Relaxed structures: AgCu2PS4

Biaxial strain was applied to AgCu2PS4 in the (001) plane. Positive strain is tensile. The atoms and the rest of the lattice relaxed, so that the only stress is the imposed one.

AgCu2PS4 (Pmn21), relaxed in PBEsol+D3 (SIESTA):
{"group": "Pmn2_1", "cell": {"a": 7.51, "b": 6.126, "c": 6.071}, "sites": [["Ag", "2a", 0, 0.8396, 0.0007], ["Cu", "4b", 0.2478, 0.6868, 0.5056], ["P", "2a", 0, 0.1866, 0.4971], ["S", "2a", 0, 0.2148, 0.8376], ["S", "2a", 0, 0.8607, 0.4028], ["S", "4b", 0.2244, 0.3425, 0.3711]]}

AgCu2PS4 (Pmn21), -1.6% biaxial strain in the (001) plane, relaxed in r2SCAN (our DFT code):
{"group": "Pmn2_1", "cell": {"a": 7.511, "b": 6.168, "c": 6.251}, "sites": [["Ag", "2a", 0, 0.8549, 0.0113], ["Cu", "4b", 0.249, 0.3197, 0.0069], ["P", "2a", 0, 0.1858, 0.495], ["S", "2a", 0, 0.2209, 0.8244], ["S", "2a", 0, 0.8616, 0.4098], ["S", "4b", 0.2227, 0.3367, 0.3687]]}

AgCu2PS4 (Pmn21), -1.6% biaxial strain in the (001) plane, relaxed in PBEsol (our DFT code):
{"group": "Pmn2_1", "cell": {"a": 7.394, "b": 6.132, "c": 6.197}, "sites": [["Ag", "2a", 0, 0.8576, 0.0098], ["Cu", "4b", 0.25, 0.3204, 0.0083], ["P", "2a", 0, 0.1845, 0.4948], ["S", "2a", 0, 0.2185, 0.8283], ["S", "2a", 0, 0.8586, 0.4044], ["S", "4b", 0.2271, 0.3385, 0.3689]]}

AgCu2PS4 (Pmn21), -1.6% biaxial strain in the (001) plane, relaxed in PBEsol+D3 (SIESTA):
{"group": "Pmn2_1", "cell": {"a": 7.389, "b": 6.028, "c": 6.16}, "sites": [["Ag", "2a", 0, 0.8398, 0.0107], ["Cu", "4b", 0.2483, 0.316, 0.0081], ["P", "2a", 0, 0.1847, 0.4961], ["S", "2a", 0, 0.2117, 0.8305], ["S", "2a", 0, 0.8553, 0.4038], ["S", "4b", 0.2263, 0.3403, 0.3672]]}

AgCu2PS4 (Pmn21), -0.8% biaxial strain in the (001) plane, relaxed in r2SCAN (our DFT code):
{"group": "Pmn2_1", "cell": {"a": 7.572, "b": 6.218, "c": 6.212}, "sites": [["Ag", "2a", 0, 0.8529, 0.0079], ["Cu", "4b", 0.2497, 0.6808, 0.5052], ["P", "2a", 0, 0.1865, 0.4956], ["S", "2a", 0, 0.2208, 0.8277], ["S", "2a", 0, 0.8637, 0.4103], ["S", "4b", 0.2215, 0.3372, 0.3699]]}

AgCu2PS4 (Pmn21), -0.8% biaxial strain in the (001) plane, relaxed in PBEsol (our DFT code):
{"group": "Pmn2_1", "cell": {"a": 7.454, "b": 6.182, "c": 6.157}, "sites": [["Ag", "2a", 0, 0.8555, 0.0066], ["Cu", "4b", 0.2489, 0.6796, 0.5064], ["P", "2a", 0, 0.1849, 0.4953], ["S", "2a", 0, 0.2182, 0.8317], ["S", "2a", 0, 0.8603, 0.4052], ["S", "4b", 0.226, 0.3388, 0.3701]]}

AgCu2PS4 (Pmn21), -0.8% biaxial strain in the (001) plane, relaxed in PBEsol+D3 (SIESTA):
{"group": "Pmn2_1", "cell": {"a": 7.449, "b": 6.077, "c": 6.114}, "sites": [["Ag", "2a", 0, 0.8397, 0.0053], ["Cu", "4b", 0.2496, 0.6855, 0.507], ["P", "2a", 0, 0.1856, 0.4966], ["S", "2a", 0, 0.2136, 0.8341], ["S", "2a", 0, 0.8581, 0.403], ["S", "4b", 0.2253, 0.3415, 0.3693]]}

AgCu2PS4 (Pmn21), +0.8% biaxial strain in the (001) plane, relaxed in r2SCAN (our DFT code):
{"group": "Pmn2_1", "cell": {"a": 7.695, "b": 6.318, "c": 6.141}, "sites": [["Ag", "2a", 0, 0.8504, 0.0014], ["Cu", "4b", 0.2476, 0.6814, 0.5021], ["P", "2a", 0, 0.1876, 0.4963], ["S", "2a", 0, 0.2211, 0.8333], ["S", "2a", 0, 0.8676, 0.4116], ["S", "4b", 0.2193, 0.338, 0.3724]]}

AgCu2PS4 (Pmn21), +0.8% biaxial strain in the (001) plane, relaxed in PBEsol (our DFT code):
{"group": "Pmn2_1", "cell": {"a": 7.574, "b": 6.282, "c": 6.086}, "sites": [["Ag", "2a", 0, 0.8526, 0.0008], ["Cu", "4b", 0.2471, 0.6797, 0.5029], ["P", "2a", 0, 0.1856, 0.4959], ["S", "2a", 0, 0.2176, 0.8375], ["S", "2a", 0, 0.8634, 0.4068], ["S", "4b", 0.224, 0.3393, 0.3724]]}

AgCu2PS4 (Pmn21), +0.8% biaxial strain in the (001) plane, relaxed in PBEsol+D3 (SIESTA):
{"group": "Pmn2_1", "cell": {"a": 7.569, "b": 6.175, "c": 6.03}, "sites": [["Ag", "2a", 0, 0.8398, 0.9962], ["Cu", "4b", 0.2463, 0.6881, 0.5045], ["P", "2a", 0, 0.1875, 0.4973], ["S", "2a", 0, 0.2162, 0.8406], ["S", "2a", 0, 0.8631, 0.4025], ["S", "4b", 0.2235, 0.3434, 0.373]]}

AgCu2PS4 (Pmn21), +1.6% biaxial strain in the (001) plane, relaxed in r2SCAN (our DFT code):
{"group": "Pmn2_1", "cell": {"a": 7.756, "b": 6.368, "c": 6.109}, "sites": [["Ag", "2a", 0, 0.8495, 0.9986], ["Cu", "4b", 0.2468, 0.6816, 0.5008], ["P", "2a", 0, 0.1882, 0.4966], ["S", "2a", 0, 0.2213, 0.8357], ["S", "2a", 0, 0.8694, 0.4123], ["S", "4b", 0.2183, 0.3383, 0.3735]]}

AgCu2PS4 (Pmn21), +1.6% biaxial strain in the (001) plane, relaxed in PBEsol (our DFT code):
{"group": "Pmn2_1", "cell": {"a": 7.635, "b": 6.332, "c": 6.052}, "sites": [["Ag", "2a", 0, 0.8516, 0.9982], ["Cu", "4b", 0.2465, 0.6798, 0.5014], ["P", "2a", 0, 0.186, 0.496], ["S", "2a", 0, 0.2173, 0.8399], ["S", "2a", 0, 0.8648, 0.4077], ["S", "4b", 0.2231, 0.3395, 0.3735]]}

AgCu2PS4 (Pmn21), +1.6% biaxial strain in the (001) plane, relaxed in PBEsol+D3 (SIESTA):
{"group": "Pmn2_1", "cell": {"a": 7.63, "b": 6.224, "c": 5.992}, "sites": [["Ag", "2a", 0, 0.8391, 0.9926], ["Cu", "4b", 0.2452, 0.6891, 0.5032], ["P", "2a", 0, 0.1884, 0.4975], ["S", "2a", 0, 0.2167, 0.8435], ["S", "2a", 0, 0.8651, 0.4026], ["S", "4b", 0.2227, 0.3442, 0.3745]]}

AgCu2PS4 (Pmn21), +1.6% biaxial strain in the (001) plane, other dimensions held, relaxed in r2SCAN (our DFT code):
{"group": "Pmn2_1", "cell": {"a": 7.756, "b": 6.368, "c": 6.175}, "sites": [["Ag", "2a", 0, 0.851, 0.0017], ["Cu", "4b", 0.2478, 0.6808, 0.5015], ["P", "2a", 0, 0.1878, 0.4964], ["S", "2a", 0, 0.221, 0.8328], ["S", "2a", 0, 0.8688, 0.4125], ["S", "4b", 0.2184, 0.3376, 0.3726]]}

AgCu2PS4 (Pmn21), +1.6% biaxial strain in the (001) plane, other dimensions held, relaxed in PBEsol (our DFT code):
{"group": "Pmn2_1", "cell": {"a": 7.635, "b": 6.332, "c": 6.12}, "sites": [["Ag", "2a", 0, 0.8529, 0.0012], ["Cu", "4b", 0.2474, 0.6792, 0.5023], ["P", "2a", 0, 0.1859, 0.4959], ["S", "2a", 0, 0.2172, 0.8372], ["S", "2a", 0, 0.8643, 0.4078], ["S", "4b", 0.2232, 0.339, 0.3725]]}

AgCu2PS4 (Pmn21), +1.6% biaxial strain in the (001) plane, other dimensions held, relaxed in PBEsol+D3 (SIESTA):
{"group": "Pmn2_1", "cell": {"a": 7.63, "b": 6.224, "c": 6.071}, "sites": [["Ag", "2a", 0, 0.8407, 0.9972], ["Cu", "4b", 0.2466, 0.6865, 0.5036], ["P", "2a", 0, 0.187, 0.4973], ["S", "2a", 0, 0.2161, 0.8401], ["S", "2a", 0, 0.8629, 0.4041], ["S", "4b", 0.223, 0.3421, 0.3728]]}
